Relaxed structures: Re

In pure Re, a fraction x of the Re atoms was replaced by Os. Every composition used one cell of 8 atoms, and the atoms and the lattice relaxed.

Re (P63/mmc), relaxed in r2SCAN (VASP):
{"group": "P6_3/mmc", "cell": {"a": 2.758, "c": 4.466}, "sites": [["Re", "2c", "1/3", "2/3", 0.25]]}

Re (P63/mmc), relaxed in SG4 (VASP):
{"group": "P6_3/mmc", "cell": {"a": 2.75, "c": 4.447}, "sites": [["Re", "2c", "1/3", "2/3", 0.25]]}

Re (P63/mmc), relaxed in LDA (GPAW):
{"group": "P6_3/mmc", "cell": {"a": 2.732, "c": 4.406}, "sites": [["Re", "2d", "1/3", "2/3", 0.75]]}

Re7Os (P-6m2), relaxed in PBEsol (VASP):
{"group": "P-6m2", "cell": {"a": 5.5, "c": 4.416}, "sites": [["Os", "1b", 0, 0, 0.5], ["Re", "1e", "2/3", "1/3", 0], ["Re", "3j", 0.1666, 0.3333, 0], ["Re", "3k", 0.0016, 0.5008, 0.5]]}

Re7Os (P-6m2), relaxed in SG4 (VASP):
{"group": "P-6m2", "cell": {"a": 5.498, "c": 4.418}, "sites": [["Os", "1d", "1/3", "2/3", 0.5], ["Re", "1a", 0, 0, 0], ["Re", "3j", 0.0001, 0.5, 0], ["Re", "3k", 0.3349, 0.1675, 0.5]]}

Re7Os (P-6m2), relaxed in LDA (GPAW):
{"group": "P-6m2", "cell": {"a": 5.462, "c": 4.38}, "sites": [["Os", "1b", 0, 0, 0.5], ["Re", "1e", "2/3", "1/3", 0], ["Re", "3j", 0.1665, 0.333, 0], ["Re", "3k", 0.0015, 0.5007, 0.5]]}

ReOs (Pmma), relaxed in r2SCAN (VASP):
{"group": "Pmma", "cell": {"a": 4.36, "b": 2.758, "c": 4.77}, "sites": [["Os", "2e", 0.25, 0, 0.3295], ["Re", "2f", 0.25, 0.5, 0.8337]]}

ReOs (Pmma), relaxed in PBEsol (VASP):
{"group": "Pmma", "cell": {"a": 4.348, "b": 2.747, "c": 4.754}, "sites": [["Os", "2e", 0.25, 0, 0.3299], ["Re", "2f", 0.25, 0.5, 0.8335]]}

ReOs (Pmma), relaxed in SG4 (VASP):
{"group": "Pmma", "cell": {"a": 4.347, "b": 2.746, "c": 4.753}, "sites": [["Os", "2e", 0.25, 0, 0.3302], ["Re", "2f", 0.25, 0.5, 0.8335]]}

ReOs (Pmma), relaxed in LDA (GPAW):
{"group": "Pmma", "cell": {"a": 4.315, "b": 2.726, "c": 4.717}, "sites": [["Os", "2e", 0.25, 0, 0.3301], ["Re", "2f", 0.25, 0.5, 0.8333]]}

ReOs7 (P-6m2), relaxed in PBEsol (VASP):
{"group": "P-6m2", "cell": {"a": 5.47, "c": 4.314}, "sites": [["Os", "1d", "1/3", "2/3", 0.5], ["Os", "3j", 0.0036, 0.5018, 0], ["Os", "3k", 0.3354, 0.1677, 0.5], ["Re", "1a", 0, 0, 0]]}

ReOs7 (P-6m2), relaxed in SG4 (VASP):
{"group": "P-6m2", "cell": {"a": 5.466, "c": 4.313}, "sites": [["Os", "1d", "1/3", "2/3", 0.5], ["Os", "3j", 0.0035, 0.5018, 0], ["Os", "3k", 0.3355, 0.1677, 0.5], ["Re", "1a", 0, 0, 0]]}

ReOs7 (P-6m2), relaxed in LDA (GPAW):
{"group": "P-6m2", "cell": {"a": 5.424, "c": 4.28}, "sites": [["Os", "1c", "1/3", "2/3", 0], ["Os", "3j", 0.3354, 0.1677, 0], ["Os", "3k", 0.0034, 0.5017, 0.5], ["Re", "1b", 0, 0, 0.5]]}

Os (P63/mmc), relaxed in r2SCAN (VASP):
{"group": "P6_3/mmc", "cell": {"a": 2.741, "c": 4.319}, "sites": [["Os", "2c", "1/3", "2/3", 0.25]]}

Os (P63/mmc), relaxed in SG4 (VASP):
{"group": "P6_3/mmc", "cell": {"a": 2.729, "c": 4.306}, "sites": [["Os", "2c", "1/3", "2/3", 0.25]]}

Os (P63/mmc), relaxed in LDA (GPAW):
{"group": "P6_3/mmc", "cell": {"a": 2.708, "c": 4.27}, "sites": [["Os", "2c", "1/3", "2/3", 0.25]]}
